Crystal record: YScAl2Ga2N6 (Pmm2)

This crystal was derived from YSc3In2N6 (Pmm2; itself made from ScN by substitution) by replacing In by Ga, then replacing 66.7% of the Sc by Al in an ordered pattern.

Method
The geometry is from PBE (VASP, 520 eV cutoff) under symmetry constraints. Values from the machine-learned potential PET-OMAD-S follow a separate relaxation.

Computing times, on virtual CPUs of a shared server
Method | k-points | One run
PBE (VASP) | 8×5×3 | 4.2 min on 1 CPU
PET-OMAD-S | n/a | under 1 s on 1 CPU
One run is the wall time to compute the 12-atom cell from scratch, at fixed geometry with those k-points, plus any analysis of its bands, orbitals and charges, which differs between methods.

A machine-learned potential finds that this structure, once disturbed, distorts and gains at least 141 meV per atom.

Structure
The crystal is orthorhombic (Pmm2). Its primitive cell in JSON:
{"lattice_angstrom": [[3.0651, 0.0, 0.0], [0.0, 4.5097, 0.0], [0.0, 0.0, 9.2083]], "species": ["N", "N", "N", "N", "N", "N", "Al", "Al", "Sc", "Y", "Ga", "Ga"], "fractional": [[0.0, 0.5, 0.021], [0.5, 0.0, 0.158], [0.0, 0.5, 0.342], [0.5, 0.0, 0.5063], [0.0, 0.5, 0.64], [0.5, 0.0, 0.8512], [0.0, 0.0, 0.0072], [0.5, 0.5, 0.4939], [0.0, 0.0, 0.3292], [0.5, 0.5, 0.83], [0.5, 0.5, 0.1669], [0.0, 0.0, 0.6544]]}

Properties
Property | PBE | PET-OMAD-S
Band gap (eV) | 1.49 | n/a
Formation energy (eV/atom) | −0.873 | −1.049
Volume per atom (Å³) | 10.61 | 10.27
Harmonic-mean electron mass (m_e) | 0.344 | n/a

In PBE the gap is direct; the valence edge is mainly N p.

Stability
At 0 K, PET-OMAD-S finds it unstable, with imaginary vibration at the zone centre (down to 192i cm⁻¹).